Lu2VBiO8 (I-4)

Lu2VBiO8 was built from LuVO4 (I41/a) by replacing 50% of the V by Bi in an ordered pattern.

Structure relaxed by HSE06 in our DFT code. Also run on that structure: BLYP+U (VASP; U = 3.25 eV on V d). Relaxed separately: r2SCAN (our DFT code) and the machine-learned potential CHGNet 0.3.0.

Computing times, on virtual CPUs of a shared AMD EPYC server
Method | k-points | One run
HSE06 (our DFT code) | 5×5×5 | 1.7 min on 2 CPUs
HSE06 (VASP) | 3×3×3 | not given
r2SCAN (our DFT code) | 5×5×5 | 70 s on 1 CPU
BLYP+U (VASP) | 5×5×5 | not given
MVS (VASP) | 5×5×5 | not given
r2SCAN+rVV10 (VASP) | 5×5×5 | not given
DD-r2SCANH (our DFT code) | 3×3×3 | 82 s on 1 CPU
CHGNet 0.3.0 | n/a | under 1 s on 1 CPU
One run is the wall time to compute the 12-atom cell from scratch, at fixed geometry with those k-points, plus any analysis of its bands, orbitals and charges, which differs between methods. One run of DD-r2SCANH (our DFT code) leaves out the run for its permittivity. Semilocal runs correct the energies, forces and stresses of HSE06 (VASP) for a coarse k-mesh, and a single run's time leaves them out.

Spin-orbit coupling is left out of the properties listed below, though the crystal holds Bi.

{"space_group": "I-4 (No. 82)", "abc_angstrom": [5.139, 5.139, 11.036], "angles": [90, 90, 90], "sites": [["O", "8g", 0.2752, 0.3269, 0.0829], ["O", "8g", 0.3229, 0.2873, 0.3382], ["Bi", "2d", 0.5, 0, 0.25], ["V", "2b", 0, 0, 0.5], ["Lu", "2c", 0, 0.5, 0.25], ["Lu", "2a", 0, 0, 0]]}

Lu has 8 O at 2.21 to 2.49 Å; V has 4 O at 1.72 Å; Bi has 4 O at 1.99 Å.

Property | Method and value
Band gap (eV) | HSE06 gives 3.51, r2SCAN gives 2.14, BLYP+U gives 1.92
Formation energy (eV/atom) | HSE06 gives −2.501, r2SCAN gives −2.679
Volume per atom (Å³) | HSE06 gives 12.14, r2SCAN gives 12.10, CHGNet 0.3.0 gives 12.41

In HSE06 the gap is indirect; the conduction edge is mainly O p and Bi s.

At 0 K, PBEsol in our DFT code finds it unstable against strain.